BaSrRh2Co2As4 (C222)

This crystal was modelled from SrRhCoAs2 (I-4m2) by replacing 50% of the Sr by Ba in an ordered pattern.

The DFT code relaxed the cell in r2SCAN, with the DFT code's soft PAW datasets, plane waves to 500 eV, Gaussian smearing of 0.1 eV. A copy was also relaxed with the hybrid HSE06, PBEsol and the machine-learned potential PET-OMat-S.

Computing times, on virtual CPUs of a shared AMD EPYC server
Method | k-points | One run
r2SCAN | 6×6×6 | 2.8 min on 1 CPU
PBEsol | 6×6×6 | 90 s on 1 CPU
r2SCAN+rVV10 | 6×6×6 | 94 s on 1 CPU
HSE06 | 6×6×6 | 2.6 min on 8 CPUs
PET-OMat-S | n/a | under 1 s on 1 CPU
PBEsol+DMFT (w2dynamics) | 6×6×6 | not given
One run is the wall time to compute the 10-atom cell from scratch, at fixed geometry with those k-points, plus any analysis of its bands, orbitals and charges, which differs between methods. DMFT's k-points and times are for primitive cells, which can have fewer atoms, and one run covers its bands and all the iterations of its loop.

The properties listed below are for a state with no moment on Co. HSE06 tends to make a metal's bands too wide and its moments too large, so a GGA is often nearer to measurement. The density of states is a broadened average over interpolated bands, and can be 20% or more from the value at the Fermi level itself.

The crystal is orthorhombic (C222). Its primitive cell in POSCAR format:
BaSrRh2Co2As4
1.0
-3.9439 3.9439 0
-3.9407 -3.9407 0
-1.9704 -1.9704 6.3576
Co As Ba Sr Rh
2 4 1 1 2
Direct
0.7487 0.5 0.5
0.2513 0 0.5
0 0.6451 0.7098
0.5 0.1433 0.7134
0.5 0.8567 0.2866
0 0.3549 0.2902
0 0 0
0.5 0.5 0
0.7481 0 0.5
0.2519 0.5 0.5

Property | r2SCAN | HSE06 | PBEsol | PET-OMat-S
Formation energy (eV/atom) | −0.732 | −0.675 | −0.707 | −0.674
Volume per atom (Å³) | 19.76 | 19.38 | 19.12 | 20.26
Bulk modulus (GPa) | n/a | n/a | 85 | 69
Density of states within 0.4 eV of E_F (states/eV per atom) | 0.72 | 0.36 | 0.74 | n/a
Shear modulus (GPa) | n/a | n/a | 40 | 27
Debye temperature from elasticity (K) | n/a | n/a | 290 | 243

It has no band gap in r2SCAN. It has none in HSE06 either. Dynamical mean-field theory (PBEsol+DMFT in w2dynamics; U = 7.3 eV and J = 0.88 eV on Co d; U = 4.5 eV and J = 0.67 eV on Rh d; a static U of 2 eV on As p) describes the paramagnet at 600 K. Such results depend on U and J, and some true Mott insulators stay metals. The paramagnet is a Fermi liquid. It has a mass enhancement of 1.3 and no large unscreened d moment.

At 0 K, r2SCAN finds no imaginary vibration at the zone centre. Its r2SCAN energy of mixing from SrRhCoAs2 and BaRhCoAs2 in the I-4m2 structure is +6 meV/atom.